Computed properties of Co2Pt3Ni (C2/m)

The starting structure is that of CoPt (R-3m), with 1/3 of the Co replaced by Ni in one ordered arrangement.

Method
PBEsol: plane-wave DFT (VASP), gave the structure
SevenNet-0: machine-learned potential, relaxed for itself

Computing times, on virtual CPUs of a shared Intel Xeon server
Method | k-points | One run
PBEsol (VASP) | 14×9×14 | 3 min on 12 CPUs
SevenNet-0 | n/a | under 1 s on 1 CPU
One run is the wall time to compute the 6-atom cell from scratch, at fixed geometry with those k-points, plus any analysis of its bands, orbitals and charges, which differs between methods.

The density of states is a broadened average over interpolated bands, and can be 20% or more from the value at the Fermi level itself. Bulk Co2Pt3Ni was computed with parallel spins. At its relaxed geometry under PBEsol, one antiparallel start ends about 145 meV per magnetic atom higher, and no other order was tried.

Properties
Property | PBEsol | SevenNet-0
Formation energy (eV/atom) | −0.032 | −0.031
Spin moment per atom (μB) | 0.87 | n/a
Volume per atom (Å³) | 13.04 | 13.62
Bulk modulus (GPa) | n/a | 228
Density of states at E_F (states/eV per atom) | 1.09 | n/a

It has no band gap in PBEsol, and the states at the Fermi level are mainly Co d, Pt d and Ni d.

Stability
At 0 K, SevenNet-0 finds no imaginary vibration in a supercell of 48 atoms.

Structure
The crystal is monoclinic (C2/m). Its primitive cell in extended XYZ format, in Å:
6
Lattice="0 2.6673 0 -1.3901 0 4.2758 6.854 -1.3337 0.0253" pbc="T T T"
Co 1.178 1.334 3.621
Co 4.285 0 0.68
Ni -0.695 0 2.138
Pt 0 1.334 0
Pt 3.66 1.334 2.85
Pt 1.804 0 1.451